Relaxed structures: LiBaF3

One point defect at a time was put into LiBaF3: Ba vacancy; F interstitial. The perfect cell has 40 atoms. Its lattice was held, and the atoms relaxed.

A neutral Ba vacancy in LiBaF3 (Pm-3m), 40-atom cell, spin-polarized, relaxed in r2SCAN:
{"group": "Pm-3m", "cell": {"a": 7.963}, "sites": [["Ba", "1b", 0.5, 0.5, 0.5], ["Ba", "3c", 0, 0.5, 0.5], ["Ba", "3d", 0, 0, 0.5], ["F", "12i", 0, 0.2608, 0.2608], ["F", "12j", 0.2516, 0.2516, 0.5], ["Li", "8g", 0.2421, 0.2421, 0.2421]]}

A neutral Ba vacancy in LiBaF3 (Pm-3m), 40-atom cell, spin-polarized, relaxed in PBE:
{"group": "Pm-3m", "cell": {"a": 8.071}, "sites": [["Ba", "1b", 0.5, 0.5, 0.5], ["Ba", "3c", 0, 0.5, 0.5], ["Ba", "3d", 0, 0, 0.5], ["F", "12i", 0, 0.2619, 0.2619], ["F", "12j", 0.2519, 0.2519, 0.5], ["Li", "8g", 0.2416, 0.2416, 0.2416]]}

A neutral F interstitial in LiBaF3 (Pm-3m), 40-atom cell, spin-polarized, relaxed in r2SCAN:
{"group": "Amm2", "cell": {"a": 7.963, "b": 11.262, "c": 11.262}, "sites": [["Ba", "4c", 0.2506, 0, 0.9961], ["Ba", "4c", 0.2653, 0, 0.5044], ["Ba", "8f", 0.2548, 0.2483, 0.745], ["F", "2a", 0, 0, 0.3887], ["F", "4c", 0.2516, 0, 0.2429], ["F", "4c", 0.2533, 0, 0.746], ["F", "4d", 0, 0.1148, 0.875], ["F", "4d", 0, 0.1241, 0.1203], ["F", "4d", 0, 0.1259, 0.6209], ["F", "4d", 0, 0.1733, 0.3607], ["F", "4e", 0.5, 0.1244, 0.872], ["F", "4e", 0.5, 0.1253, 0.1221], ["F", "4e", 0.5, 0.1253, 0.373], ["F", "4e", 0.5, 0.1253, 0.6241], ["F", "8f", 0.2536, 0.2488, 0.9994], ["Li", "2a", 0, 0, 0.2282], ["Li", "2a", 0, 0, 0.7465], ["Li", "2b", 0.5, 0, 0.2451], ["Li", "2b", 0.5, 0, 0.7517], ["Li", "4d", 0, 0.2429, 0.002], ["Li", "4e", 0.5, 0.2467, 0.9965]]}

A neutral F interstitial in LiBaF3 (Pm-3m), 40-atom cell, spin-polarized, relaxed in PBE:
{"group": "Amm2", "cell": {"a": 8.071, "b": 11.414, "c": 11.414}, "sites": [["Ba", "4c", 0.2502, 0, 0.9964], ["Ba", "4c", 0.2654, 0, 0.505], ["Ba", "8f", 0.2555, 0.2488, 0.7441], ["F", "2a", 0, 0, 0.3915], ["F", "4c", 0.252, 0, 0.2417], ["F", "4c", 0.2533, 0, 0.7455], ["F", "4d", 0, 0.1135, 0.8761], ["F", "4d", 0, 0.1232, 0.1196], ["F", "4d", 0, 0.1269, 0.6224], ["F", "4d", 0, 0.1764, 0.358], ["F", "4e", 0.5, 0.1246, 0.8719], ["F", "4e", 0.5, 0.1249, 0.3732], ["F", "4e", 0.5, 0.125, 0.6238], ["F", "4e", 0.5, 0.1256, 0.1222], ["F", "8f", 0.2535, 0.2492, 0.0001], ["Li", "2a", 0, 0, 0.2299], ["Li", "2a", 0, 0, 0.7461], ["Li", "2b", 0.5, 0, 0.2452], ["Li", "2b", 0.5, 0, 0.7521], ["Li", "4d", 0, 0.2432, 0.0023], ["Li", "4e", 0.5, 0.2468, 0.9961]]}
